Magnetic moments of RbGdW2O8 (C2/c)

The starting structure is Materials Project mp-510541.

Method
VASP relaxed the atoms and the lattice in PBE+U, with PBE PAW potentials (O, Rb_sv, Gd, W_sv), a 520 eV cutoff, Gaussian smearing of 0.05 eV, U = 6.2 eV on W d, U = 6 eV on Gd f and 4×4×4 k-points along the computed cell's own vectors. The spins are collinear and spin–orbit coupling is left out, so no moment has an orbital part. An atom's moment is the part within a sphere round it, so the atoms' moments needn't add up to the cell's. In a test, a search of spin orders like the one below ended with antiparallel spins for three in four known antiferromagnets, and with parallel ones for seven in eight ferromagnets.

Computing times, on virtual CPUs of a shared Intel Xeon server
Method | k-points | Work | Runs | Total CPU time
PBE+U (VASP) | 4×4×4 | 1 cell of 24 atoms, relaxed | 4 | 6.5 h
A total includes any relaxation, mostly from another method's geometry, and further runs for band edges, spin states, other properties or references, whose cells and meshes can differ.

The PBE+U formation energy is against the pure elements, each relaxed by the same method but with no U on W. It includes the fitted corrections of Wang et al. (2021) that the Materials Project uses: −0.687 eV for each O and −4.438 eV for each W. In a test on known compounds, such values lay typically 0.05 eV per atom from measured enthalpies, and over 0.18 in one case of ten. It doesn't show whether the crystal is stable against other compounds.

Results
Net spin moment of the 24-atom cell: PBE+U gives 14.00 μB
Formation energy: PBE+U gives −2.672 eV/atom
Volume: PBE+U gives 14.35 Å³ per atom

In PBE+U the state given has parallel spins, and a gap at the computed k-points. Its spins started with sizes of 7 μB on Gd and 0.6 μB on W. The crystal was first relaxed from a start with parallel spins, and one other pattern of signs was then tried at that geometry. The first state is the one given. The other had antiparallel spins that cancel, and lay within 1 meV per atom of Gd of it, above or below. So small a difference leaves the true order open. The relaxation kept the symmetry of the atoms and their starting spins. Any distortions of under 0.02 Å were then averaged out.

Structure
The crystal is monoclinic (C2/c). Its 24-atom cell in JSON:
{"lattice_angstrom": [[5.5579, -5.4228, 0.0219], [5.5579, 5.4228, 0.0219], [-4.8885, 0.0, 5.694]], "species": ["O", "O", "O", "O", "O", "O", "O", "O", "O", "O", "O", "O", "O", "O", "O", "O", "Rb", "Rb", "Gd", "Gd", "W", "W", "W", "W"], "fractional": [[0.5946, 0.3761, 0.536], [0.6239, 0.4054, 0.964], [0.4054, 0.6239, 0.464], [0.3761, 0.5946, 0.036], [0.0576, 0.3569, 0.1268], [0.6431, 0.9424, 0.3732], [0.9424, 0.6431, 0.8732], [0.3569, 0.0576, 0.6268], [0.3739, 0.2549, 0.0619], [0.7451, 0.6261, 0.4381], [0.6261, 0.7451, 0.9381], [0.2549, 0.3739, 0.5619], [0.2376, 0.0465, 0.1992], [0.9535, 0.7624, 0.3008], [0.7624, 0.9535, 0.8008], [0.0465, 0.2376, 0.6992], [0.7935, 0.2065, 0.25], [0.2065, 0.7935, 0.75], [0.2234, 0.7766, 0.25], [0.7766, 0.2234, 0.75], [0.3017, 0.3117, 0.2915], [0.6883, 0.6983, 0.2085], [0.6983, 0.6883, 0.7085], [0.3117, 0.3017, 0.7915]]}

Spin moments in μB, in the same order of atoms:
PBE+U: −0.01 −0.01 −0.01 −0.01 −0.01 −0.01 −0.01 −0.01 0.00 0.00 0.00 0.00 −0.01 −0.01 −0.01 −0.01 0.00 0.00 6.84 6.84 0.00 0.00 0.00 0.00